Relaxed structures: AuSn4

A uniaxial stress strained AuSn4 along [100]. Positive strain is tensile. The atoms and the rest of the lattice relaxed, so that the only stress is the imposed one.

AuSn4 (Ccce), -0.8% uniaxial strain along [100], relaxed in r2SCAN:
{"group": "Ccce", "origin": 2, "cell": {"a": 6.438, "b": 12.082, "c": 6.539}, "sites": [["Au", "4b", 0, 0.25, 0.75], ["Sn", "16i", 0.1671, 0.1183, 0.0829]]}

AuSn4 (Ccce), -0.8% uniaxial strain along [100], relaxed in PBEsol:
{"group": "Ccce", "origin": 2, "cell": {"a": 6.439, "b": 11.829, "c": 6.525}, "sites": [["Au", "4b", 0, 0.25, 0.75], ["Sn", "16i", 0.1633, 0.1191, 0.0822]]}

AuSn4 (Ccce), -0.8% uniaxial strain along [100], relaxed in r2SCAN+SOC:
{"group": "Ccce", "origin": 2, "cell": {"a": 6.44, "b": 12.061, "c": 6.526}, "sites": [["Au", "4b", 0, 0.25, 0.75], ["Sn", "16i", 0.1673, 0.1187, 0.0834]]}

AuSn4 (Ccce), +0.8% uniaxial strain along [100], relaxed in r2SCAN:
{"group": "Ccce", "origin": 2, "cell": {"a": 6.542, "b": 11.984, "c": 6.523}, "sites": [["Au", "4b", 0, 0.25, 0.75], ["Sn", "16i", 0.1666, 0.1189, 0.0843]]}

AuSn4 (Ccce), +0.8% uniaxial strain along [100], relaxed in PBEsol:
{"group": "Ccce", "origin": 2, "cell": {"a": 6.542, "b": 11.698, "c": 6.519}, "sites": [["Au", "4b", 0, 0.25, 0.75], ["Sn", "16i", 0.1625, 0.1199, 0.0837]]}

AuSn4 (Ccce), +0.8% uniaxial strain along [100], relaxed in r2SCAN+SOC:
{"group": "Ccce", "origin": 2, "cell": {"a": 6.544, "b": 11.955, "c": 6.508}, "sites": [["Au", "4b", 0, 0.25, 0.75], ["Sn", "16i", 0.1666, 0.1193, 0.085]]}

AuSn4 (Ccce), +1.6% uniaxial strain along [100], relaxed in r2SCAN:
{"group": "Ccce", "origin": 2, "cell": {"a": 6.594, "b": 11.906, "c": 6.523}, "sites": [["Au", "4b", 0, 0.25, 0.75], ["Sn", "16i", 0.166, 0.1195, 0.0853]]}

AuSn4 (Ccce), +1.6% uniaxial strain along [100], relaxed in PBEsol:
{"group": "Ccce", "origin": 2, "cell": {"a": 6.594, "b": 11.648, "c": 6.509}, "sites": [["Au", "4b", 0, 0.25, 0.75], ["Sn", "16i", 0.1625, 0.1202, 0.0844]]}

AuSn4 (Ccce), +1.6% uniaxial strain along [100], relaxed in r2SCAN+SOC:
{"group": "Ccce", "origin": 2, "cell": {"a": 6.596, "b": 11.897, "c": 6.501}, "sites": [["Au", "4b", 0, 0.25, 0.75], ["Sn", "16i", 0.1662, 0.1197, 0.0858]]}

AuSn4 (Ccce), +1.6% uniaxial strain along [100], relaxed in HSE06:
{"group": "Ccce", "origin": 2, "cell": {"a": 6.657, "b": 11.704, "c": 6.549}, "sites": [["Au", "4b", 0, 0.25, 0.75], ["Sn", "16i", 0.1625, 0.1205, 0.0854]]}

AuSn4 (Ccce), +1.6% uniaxial strain along [100], other dimensions held, relaxed in r2SCAN:
{"group": "Ccce", "origin": 2, "cell": {"a": 6.594, "b": 12.032, "c": 6.533}, "sites": [["Au", "4b", 0, 0.25, 0.75], ["Sn", "16i", 0.1674, 0.1194, 0.0848]]}

AuSn4 (Ccce), +1.6% uniaxial strain along [100], other dimensions held, relaxed in PBEsol:
{"group": "Ccce", "origin": 2, "cell": {"a": 6.594, "b": 11.764, "c": 6.523}, "sites": [["Au", "4b", 0, 0.25, 0.75], ["Sn", "16i", 0.1635, 0.1204, 0.084]]}

AuSn4 (Ccce), +1.6% uniaxial strain along [100], other dimensions held, relaxed in r2SCAN+SOC:
{"group": "Ccce", "origin": 2, "cell": {"a": 6.596, "b": 12.011, "c": 6.516}, "sites": [["Au", "4b", 0, 0.25, 0.75], ["Sn", "16i", 0.1675, 0.1198, 0.0855]]}
